Relaxed structures: CdTe

In CdTe, a fraction x of the Te atoms was replaced by Se. Every composition used one cell of 16 atoms with 8 of these sites, and the atoms and the lattice relaxed.

Cd4Te3Se (P63mc), relaxed in PBEsol (Quantum ESPRESSO):
{"group": "P6_3mc", "cell": {"a": 9.042, "c": 7.407}, "sites": [["Cd", "2b", "1/3", "2/3", 0.4814], ["Cd", "6c", 0.173, 0.346, 0.0059], ["Se", "2b", "1/3", "2/3", 0.1239], ["Te", "6c", 0.1681, 0.3362, 0.6257]]}

Cd4TeSe3 (P63mc), relaxed in PBEsol (Quantum ESPRESSO):
{"group": "P6_3mc", "cell": {"a": 8.758, "c": 7.157}, "sites": [["Cd", "2b", "1/3", "2/3", 0.519], ["Cd", "6c", 0.1603, 0.3207, 0.9938], ["Se", "6c", 0.1653, 0.3305, 0.6244], ["Te", "2b", "1/3", "2/3", 0.1265]]}
